Relaxed structures: LaAg5F8

In LaAg5F8, one Ag atom in 10 (site 2 of 2) was replaced by Cu, Cd or Au. All runs used one cell of 28 atoms, in which the atoms and the lattice relaxed.

LaAg5F8 (I-4m2), relaxed in vdW-DF2 (VASP):
{"group": "I-4m2", "cell": {"a": 7.818, "c": 7.688}, "sites": [["Ag", "2a", 0, 0, 0], ["Ag", "8i", 0, 0.2448, 0.6693], ["F", "8i", 0, 0.2046, 0.3473], ["F", "8i", 0, 0.3142, 0.9801], ["La", "2c", 0, 0.5, 0.25]]}

LaAg5F8 (I-4m2), relaxed in r2SCAN+SOC (our DFT code):
{"group": "I-4m2", "cell": {"a": 7.571, "c": 7.457}, "sites": [["Ag", "2a", 0, 0, 0], ["Ag", "8i", 0, 0.2472, 0.6731], ["F", "8i", 0, 0.2014, 0.3512], ["F", "8i", 0, 0.3131, 0.9803], ["La", "2c", 0, 0.5, 0.25]]}

LaAg5F8 (I-4m2), relaxed in LDA (CP2K):
{"group": "I-4m2", "cell": {"a": 7.414, "c": 7.318}, "sites": [["Ag", "2a", 0, 0, 0], ["Ag", "8i", 0, 0.2444, 0.6837], ["F", "8i", 0, 0.2027, 0.3669], ["F", "8i", 0, 0.3086, 0.9858], ["La", "2c", 0, 0.5, 0.25]]}

Cu substituting for Ag (site 2 of 2) in LaAg5F8 (I-4m2), 1 in 10, relaxed in r2SCAN (our DFT code):
28
Lattice="-0.1014 0 -7.1683 0 7.58 0 7.7963 0 0.1103" pbc="T T T"
F 2.125 0 -7.021
F 7.191 2.304 -7.019
F 7.191 5.276 -7.019
Ag 5.541 3.79 -5.98
F 3.625 2.3 -5.937
F 3.625 5.28 -5.937
Cu 1.944 3.79 -5.646
La 3.898 0 -5.266
Ag 0.264 1.808 -4.998
Ag 0.264 5.772 -4.998
F 6.274 0 -4.87
F 1.732 0 -4.308
F 6.679 3.79 -3.894
F 1.747 3.79 -3.758
Ag 4.166 3.79 -3.532
F 4.167 1.42 -3.282
F 4.167 6.16 -3.282
F 0.125 1.568 -2.596
F 0.125 6.012 -2.596
Ag 6.079 0 -2.409
Ag 1.886 0 -2.05
La 7.728 3.79 -1.726
F 5.367 3.79 -1.345
Ag 3.646 2.025 -1.124
Ag 3.646 5.555 -1.124
F 1.97 3.79 -0.401
F 4.977 0 -0.31
Ag 7.529 0 0.032

Cu substituting for Ag (site 2 of 2) in LaAg5F8 (I-4m2), 1 in 10, relaxed in PBEsol (our DFT code):
28
Lattice="-0.0964 0 -7.0533 0 7.5156 0 7.8695 0 0.1021" pbc="T T T"
F 7.267 2.272 -6.904
F 7.267 5.244 -6.904
F 2.125 0 -6.848
F 3.654 2.279 -5.897
Ag 5.58 3.758 -5.855
F 3.654 5.237 -5.897
Cu 1.967 3.758 -5.542
La 3.954 0 -5.197
Ag 0.323 1.752 -4.937
Ag 0.323 5.764 -4.937
F 6.306 0 -4.784
F 1.831 0 -4.154
F 6.769 3.758 -3.868
F 1.765 3.758 -3.669
Ag 4.189 3.758 -3.458
F 4.263 1.437 -3.258
F 4.263 6.078 -3.258
F 0.122 1.554 -2.585
F 0.122 5.962 -2.585
Ag 6.155 0 -2.35
Ag 1.863 0 -1.937
La 7.782 3.758 -1.715
F 5.453 3.758 -1.294
Ag 3.644 2.036 -1.16
Ag 3.644 5.479 -1.16
F 1.948 3.758 -0.395
F 4.977 0 -0.346
Ag 7.566 0 0.05

Cu substituting for Ag (site 2 of 2) in LaAg5F8 (I-4m2), 1 in 10, relaxed in vdW-DF2 (VASP):
28
Lattice="-0.0919 0 -7.3834 0 7.8484 0 8.047 0 0.0997" pbc="T T T"
F 2.172 0 -7.223
F 7.481 2.402 -7.228
F 7.481 5.446 -7.228
F 3.793 2.337 -6.153
Ag 5.729 3.924 -6.187
F 3.793 5.511 -6.153
Cu 2.026 3.924 -5.842
La 3.999 0 -5.433
Ag 0.265 1.87 -5.11
Ag 0.265 5.978 -5.11
F 6.42 0 -5.032
F 1.798 0 -4.432
F 6.926 3.924 -4.011
F 1.84 3.924 -3.887
Ag 4.341 3.924 -3.64
F 4.295 1.471 -3.411
F 4.295 6.377 -3.411
F 0.113 1.657 -2.653
F 0.113 6.191 -2.653
Ag 6.27 0 -2.525
Ag 1.905 0 -2.105
La 7.988 3.924 -1.771
F 5.583 3.924 -1.397
Ag 3.784 2.079 -1.176
Ag 3.784 5.769 -1.176
F 2.039 3.924 -0.447
F 5.127 0 -0.318
Ag 7.7 0 0.048

Cu substituting for Ag (site 2 of 2) in LaAg5F8 (I-4m2), 1 in 10, relaxed in r2SCAN+SOC (our DFT code):
28
Lattice="-0.1017 0 -7.1685 0 7.5802 0 7.7958 0 0.1107" pbc="T T T"
F 2.127 0 -7.021
F 7.19 2.302 -7.02
F 7.19 5.278 -7.02
Ag 5.539 3.79 -5.977
F 3.621 2.3 -5.939
F 3.621 5.28 -5.939
Cu 1.945 3.79 -5.647
La 3.898 0 -5.266
Ag 0.265 1.809 -5
Ag 0.265 5.771 -5
F 6.272 0 -4.868
F 1.732 0 -4.308
F 6.675 3.79 -3.892
F 1.746 3.79 -3.758
Ag 4.164 3.79 -3.528
F 4.168 1.421 -3.283
F 4.168 6.159 -3.283
F 0.126 1.569 -2.599
F 0.126 6.011 -2.599
Ag 6.081 0 -2.407
Ag 1.885 0 -2.05
La 7.728 3.79 -1.725
F 5.367 3.79 -1.341
Ag 3.645 2.024 -1.125
Ag 3.645 5.556 -1.125
F 1.97 3.79 -0.402
F 4.979 0 -0.309
Ag 7.53 0 0.035

Cu substituting for Ag (site 2 of 2) in LaAg5F8 (I-4m2), 1 in 10, relaxed in HSE06 (our DFT code):
28
Lattice="-0.0528 0 -7.2535 0 7.7216 0 7.8808 0 0.0576" pbc="T T T"
F 2.231 0 -7.208
F 7.382 2.376 -7.11
F 7.382 5.346 -7.11
Ag 5.665 3.861 -6.106
F 3.798 2.294 -6.041
F 3.798 5.428 -6.041
Cu 2.012 3.861 -5.817
La 3.943 0 -5.365
F 6.312 0 -4.956
Ag 0.237 1.869 -4.972
Ag 0.237 5.853 -4.972
F 1.744 0 -4.463
F 1.765 3.861 -3.924
F 6.751 3.861 -3.933
Ag 4.209 3.861 -3.626
F 4.164 1.429 -3.353
F 4.164 6.293 -3.353
F 0.113 1.631 -2.559
F 0.113 6.091 -2.559
Ag 6.131 0 -2.504
Ag 1.905 0 -2.171
La 7.805 3.861 -1.752
F 5.453 3.861 -1.411
Ag 3.764 2.029 -1.143
Ag 3.764 5.692 -1.143
F 2.027 3.861 -0.504
F 5.089 0 -0.312
Ag 7.609 0 0.037

Cd substituting for Ag (site 2 of 2) in LaAg5F8 (I-4m2), 1 in 10, relaxed in r2SCAN (our DFT code):
28
Lattice="0.0637 0 -7.4618 0 7.5831 0 7.6136 0 -0.0674" pbc="T T T"
Ag 0.107 0 -7.401
F 5.358 0 -7.346
F 0.481 2.446 -7.328
F 0.481 5.137 -7.328
F 3.709 2.319 -6.362
Cd 2.056 3.792 -6.43
F 3.709 5.264 -6.362
Ag 5.69 3.792 -6.205
La 3.708 0 -5.541
Ag 7.375 1.785 -5.151
Ag 7.375 5.798 -5.151
F 1.392 0 -4.982
F 5.913 0 -4.614
F 1.33 3.792 -4.304
F 6.18 3.792 -3.917
F 3.555 1.494 -3.659
F 3.555 6.089 -3.659
Ag 3.803 3.792 -3.589
F 0.083 1.547 -2.643
F 0.083 6.036 -2.643
Ag 1.938 0 -2.444
Ag 5.901 0 -2.289
La 0.12 3.792 -1.985
Ag 4.024 1.797 -1.317
F 2.448 3.792 -1.295
Ag 4.024 5.786 -1.317
F 5.548 3.792 -1.065
F 2.407 0 -0.137

Cd substituting for Ag (site 2 of 2) in LaAg5F8 (I-4m2), 1 in 10, relaxed in PBEsol (our DFT code):
28
Lattice="0.1131 0 -7.4208 0 7.5338 0 7.5623 0 -0.1179" pbc="T T T"
Ag 7.632 0 -7.429
F 5.343 0 -7.345
F 0.526 2.439 -7.278
F 0.526 5.095 -7.278
F 3.759 2.282 -6.43
Cd 2.12 3.767 -6.398
F 3.759 5.252 -6.43
Ag 5.711 3.767 -6.151
La 3.705 0 -5.562
Ag 7.388 1.761 -5.178
Ag 7.388 5.773 -5.178
F 1.446 0 -4.86
F 5.906 0 -4.637
F 1.298 3.767 -4.31
F 6.123 3.767 -3.903
F 3.577 1.523 -3.738
F 3.577 6.01 -3.738
Ag 3.758 3.767 -3.564
F 0.13 1.535 -2.618
F 0.13 5.999 -2.618
Ag 2.03 0 -2.399
Ag 5.9 0 -2.329
La 0.109 3.767 -1.95
Ag 4.021 1.772 -1.392
Ag 4.021 5.762 -1.392
F 2.423 3.767 -1.32
F 5.52 3.767 -1.029
F 2.237 0 -0.1

Cd substituting for Ag (site 2 of 2) in LaAg5F8 (I-4m2), 1 in 10, relaxed in vdW-DF2 (VASP):
28
Lattice="-0.033 0 -7.6105 0 7.8408 0 7.9398 0 0.0327" pbc="T T T"
Ag 0.224 0 -7.577
F 0.42 2.518 -7.466
F 0.42 5.323 -7.466
F 5.643 0 -7.371
Cd 2.046 3.92 -6.554
F 3.739 2.376 -6.431
F 3.739 5.465 -6.431
Ag 5.793 3.92 -6.144
La 3.844 0 -5.634
F 1.444 0 -5.217
Ag 7.58 1.825 -5.128
Ag 7.58 6.016 -5.128
F 6.046 0 -4.557
F 1.29 3.92 -4.359
F 6.337 3.92 -3.785
F 3.62 1.508 -3.677
Ag 3.837 3.92 -3.703
F 3.62 6.333 -3.677
F -0.002 1.635 -2.677
F -0.002 6.206 -2.677
Ag 1.852 0 -2.582
Ag 6.118 0 -2.171
La 0.074 3.92 -2
F 2.471 3.92 -1.352
Ag 4.21 1.968 -1.314
Ag 4.21 5.873 -1.314
F 5.815 3.92 -0.904
F 2.796 0 -0.275

Cd substituting for Ag (site 2 of 2) in LaAg5F8 (I-4m2), 1 in 10, relaxed in r2SCAN+SOC (our DFT code):
28
Lattice="0.0629 0 -7.4562 0 7.5793 0 7.6189 0 -0.0665" pbc="T T T"
Ag 0.109 0 -7.395
F 5.363 0 -7.335
F 0.486 2.443 -7.325
F 0.486 5.137 -7.325
F 3.711 2.317 -6.359
Cd 2.058 3.79 -6.424
F 3.711 5.262 -6.359
Ag 5.691 3.79 -6.195
La 3.708 0 -5.535
Ag 7.373 1.782 -5.15
Ag 7.373 5.797 -5.15
F 1.39 0 -4.983
F 5.911 0 -4.602
F 1.329 3.79 -4.301
F 6.183 3.79 -3.91
F 3.547 1.495 -3.656
F 3.547 6.084 -3.656
Ag 3.806 3.79 -3.586
F 0.081 1.546 -2.645
F 0.081 6.033 -2.645
Ag 1.936 0 -2.439
Ag 5.909 0 -2.28
La 0.124 3.79 -1.984
Ag 4.032 1.798 -1.318
F 2.452 3.79 -1.296
Ag 4.032 5.782 -1.318
F 5.557 3.79 -1.059
F 2.413 0 -0.139

Cd substituting for Ag (site 2 of 2) in LaAg5F8 (I-4m2), 1 in 10, relaxed in HSE06 (our DFT code):
28
Lattice="0.089 0 -7.5499 0 7.6752 0 7.7051 0 -0.0932" pbc="T T T"
Ag 0.16 0 -7.519
F 5.435 0 -7.467
F 0.457 2.5 -7.367
F 0.457 5.175 -7.367
Cd 2.089 3.838 -6.549
F 3.73 2.343 -6.422
F 3.73 5.332 -6.422
Ag 5.741 3.838 -6.298
La 3.792 0 -5.643
Ag 7.527 1.808 -5.162
Ag 7.527 5.867 -5.162
F 1.47 0 -5.118
F 6.019 0 -4.769
F 1.357 3.838 -4.418
F 6.283 3.838 -3.986
F 3.674 1.48 -3.724
F 3.674 6.195 -3.724
Ag 3.83 3.838 -3.63
Ag 1.979 0 -2.561
F 0.109 1.596 -2.607
F 0.109 6.079 -2.607
Ag 5.976 0 -2.411
La 0.074 3.838 -1.963
Ag 4.076 1.806 -1.315
F 2.399 3.838 -1.325
Ag 4.076 5.869 -1.315
F 5.608 3.838 -1.101
F 2.481 0 -0.19

Cd substituting for Ag (site 2 of 2) in LaAg5F8 (I-4m2), 1 in 10, relaxed in LDA (CP2K):
28
Lattice="0.0978 0 -7.3667 0 7.4179 0 7.4314 0 -0.1029" pbc="T T T"
Ag 7.466 0 -7.365
F 5.22 0 -7.319
F 0.503 2.386 -7.241
F 0.503 5.032 -7.241
F 3.715 2.255 -6.391
F 3.715 5.163 -6.391
Cd 2.064 3.709 -6.301
Ag 5.613 3.709 -6.09
La 3.637 0 -5.521
Ag 7.272 1.745 -5.129
Ag 7.272 5.673 -5.129
F 1.398 0 -4.794
F 5.819 0 -4.593
F 1.269 3.709 -4.204
F 6 3.709 -3.851
F 3.489 1.499 -3.701
F 3.489 5.919 -3.701
Ag 3.689 3.709 -3.581
F 0.122 1.484 -2.624
F 0.122 5.934 -2.624
Ag 1.985 0 -2.356
Ag 5.777 0 -2.313
La 0.114 3.709 -1.933
Ag 3.937 1.782 -1.387
Ag 3.937 5.636 -1.387
F 2.415 3.709 -1.272
F 5.401 3.709 -1
F 2.18 0 -0.085

Au substituting for Ag (site 2 of 2) in LaAg5F8 (I-4m2), 1 in 10, relaxed in r2SCAN (our DFT code):
28
Lattice="0.0966 0 -7.2069 0 7.5771 0 7.9536 0 -0.0996" pbc="T T T"
F 2.283 0 -7.158
F 7.593 2.291 -7.227
F 7.593 5.287 -7.227
F 4.148 2.234 -6.253
F 4.148 5.343 -6.253
Ag 5.935 3.789 -6.227
La 4.063 0 -5.48
Au 2.029 3.789 -5.503
F 6.43 0 -5.012
Ag 0.238 1.705 -4.91
Ag 0.238 5.872 -4.91
F 1.903 0 -4.391
F 6.981 3.789 -4.078
Ag 4.448 3.789 -3.866
F 4.294 1.466 -3.496
F 4.294 6.111 -3.496
F 1.883 3.789 -3.448
Ag 6.17 0 -2.557
F 0.132 1.531 -2.531
F 0.132 6.046 -2.531
Ag 2.017 0 -2.15
La 7.919 3.789 -1.878
F 5.556 3.789 -1.597
Ag 3.798 2.071 -1.338
Ag 3.798 5.506 -1.338
F 5.034 0 -0.503
F 2.041 3.789 -0.362
Ag 7.655 0 -0.173

Au substituting for Ag (site 2 of 2) in LaAg5F8 (I-4m2), 1 in 10, relaxed in PBEsol (our DFT code):
28
Lattice="0.0852 0 -7.1139 0 7.5137 0 8.0057 0 -0.085" pbc="T T T"
F 7.605 2.252 -7.121
F 7.605 5.262 -7.121
F 2.298 0 -7.023
F 4.136 2.214 -6.224
F 4.136 5.3 -6.224
Ag 5.936 3.757 -6.085
La 4.113 0 -5.416
Au 2.004 3.757 -5.421
F 6.452 0 -4.884
Ag 0.272 1.648 -4.869
Ag 0.272 5.866 -4.869
F 1.987 0 -4.263
F 7.012 3.757 -4.025
Ag 4.412 3.757 -3.787
F 4.356 1.484 -3.48
F 4.356 6.03 -3.48
F 1.861 3.757 -3.385
Ag 6.223 0 -2.478
F 0.135 1.521 -2.526
F 0.135 5.993 -2.526
Ag 2.013 0 -2.062
La 7.935 3.757 -1.848
F 5.606 3.757 -1.522
Ag 3.819 2.059 -1.36
Ag 3.819 5.454 -1.36
F 5.091 0 -0.488
F 1.993 3.757 -0.348
Ag 7.732 0 -0.149

Au substituting for Ag (site 2 of 2) in LaAg5F8 (I-4m2), 1 in 10, relaxed in vdW-DF2 (VASP):
28
Lattice="0.0765 0 -7.4267 0 7.8639 0 8.1483 0 -0.0778" pbc="T T T"
F 2.306 0 -7.358
F 7.783 2.398 -7.412
F 7.783 5.466 -7.412
F 4.217 2.271 -6.439
Ag 6.014 3.932 -6.419
F 4.217 5.593 -6.439
Au 2.105 3.932 -5.686
La 4.134 0 -5.633
F 6.554 0 -5.167
Ag 0.232 1.801 -5.045
Ag 0.232 6.063 -5.045
F 1.936 0 -4.522
F 7.147 3.932 -4.172
Ag 4.584 3.932 -3.915
F 4.397 1.516 -3.611
F 4.397 6.348 -3.611
F 1.937 3.932 -3.529
Ag 6.327 0 -2.654
F 0.114 1.635 -2.606
F 0.114 6.229 -2.606
Ag 1.997 0 -2.203
La 8.121 3.932 -1.898
F 5.705 3.932 -1.604
Ag 3.883 2.114 -1.371
Ag 3.883 5.75 -1.371
F 5.176 0 -0.493
F 2.105 3.932 -0.433
Ag 7.787 0 -0.123

Au substituting for Ag (site 2 of 2) in LaAg5F8 (I-4m2), 1 in 10, relaxed in r2SCAN+SOC (our DFT code):
28
Lattice="0.1016 0 -7.2064 0 7.5782 0 7.9529 0 -0.1051" pbc="T T T"
F 2.291 0 -7.16
F 7.585 2.288 -7.239
F 7.585 5.29 -7.239
F 4.15 2.233 -6.261
F 4.15 5.345 -6.261
Ag 5.938 3.789 -6.23
La 4.07 0 -5.482
Au 2.029 3.789 -5.494
F 6.438 0 -5.009
Ag 0.243 1.707 -4.914
Ag 0.243 5.871 -4.914
F 1.91 0 -4.392
F 6.977 3.789 -4.079
Ag 4.448 3.789 -3.875
F 4.301 1.466 -3.5
F 4.301 6.112 -3.5
F 1.884 3.789 -3.449
Ag 6.177 0 -2.556
F 0.138 1.534 -2.534
F 0.138 6.045 -2.534
Ag 2.018 0 -2.152
La 7.913 3.789 -1.882
F 5.551 3.789 -1.604
Ag 3.803 2.066 -1.343
Ag 3.803 5.513 -1.343
F 5.041 0 -0.503
F 2.03 3.789 -0.343
Ag 7.662 0 -0.175

Au substituting for Ag (site 2 of 2) in LaAg5F8 (I-4m2), 1 in 10, relaxed in HSE06 (our DFT code):
28
Lattice="0.0879 0 -7.2726 0 7.715 0 8.0579 0 -0.0895" pbc="T T T"
F 7.687 2.338 -7.285
F 7.687 5.377 -7.285
F 4.243 2.236 -6.252
Ag 6.002 3.857 -6.294
F 4.243 5.479 -6.252
Au 1.999 3.857 -5.59
La 4.113 0 -5.514
F 6.481 0 -5.02
Ag 0.171 1.758 -4.927
Ag 0.171 5.957 -4.927
F 1.895 0 -4.56
F 7.022 3.857 -4.07
Ag 4.478 3.857 -3.875
F 1.85 3.857 -3.561
F 4.287 1.467 -3.501
F 4.287 6.248 -3.501
Ag 6.24 0 -2.593
F 0.117 1.599 -2.528
F 0.117 6.116 -2.528
Ag 2.016 0 -2.279
La 7.996 3.857 -1.871
F 5.634 3.857 -1.609
Ag 3.934 2.04 -1.285
Ag 3.934 5.675 -1.285
F 5.211 0 -0.45
F 2.02 3.857 -0.359
Ag 7.813 0 -0.169
F 2.348 0 -0.064
